Relaxed structures: Pt2Pd3Ge2Si3

In Pt2Pd3Ge2Si3, every Si atom was replaced by V or Sn. Each began in the structure of Pt2Pd3Ge2Si3, and the atoms and the lattice relaxed within its symmetry.

Pt2Pd3Ge2V3 (P3m1), spin-polarized, unstable to distortion according to a learned potential, relaxed in PBEsol (GPAW):
{"group": "P3m1", "cell": {"a": 3.94, "c": 12.363}, "sites": [["Ge", "1a", 0, 0, 0.8647], ["Ge", "1c", "2/3", "1/3", 0.1467], ["Pd", "1b", "1/3", "2/3", 0.2183], ["Pd", "1c", "2/3", "1/3", 0.5564], ["Pd", "1c", "2/3", "1/3", 0.9346], ["Pt", "1a", 0, 0, 0.6642], ["Pt", "1c", "2/3", "1/3", 0.3512], ["V", "1a", 0, 0, 0.0671], ["V", "1a", 0, 0, 0.4436], ["V", "1b", "1/3", "2/3", 0.7532]]}

Pt2Pd3Ge2Sn3 (P3m1), unstable to distortion according to a learned potential, relaxed in PBEsol (GPAW):
{"group": "P3m1", "cell": {"a": 4.044, "c": 13.921}, "sites": [["Ge", "1a", 0, 0, 0.8559], ["Ge", "1c", "2/3", "1/3", 0.1779], ["Pd", "1b", "1/3", "2/3", 0.2394], ["Pd", "1c", "2/3", "1/3", 0.5512], ["Pd", "1c", "2/3", "1/3", 0.9376], ["Pt", "1a", 0, 0, 0.65], ["Pt", "1c", "2/3", "1/3", 0.3541], ["Sn", "1a", 0, 0, 0.0585], ["Sn", "1a", 0, 0, 0.4466], ["Sn", "1b", "1/3", "2/3", 0.7287]]}
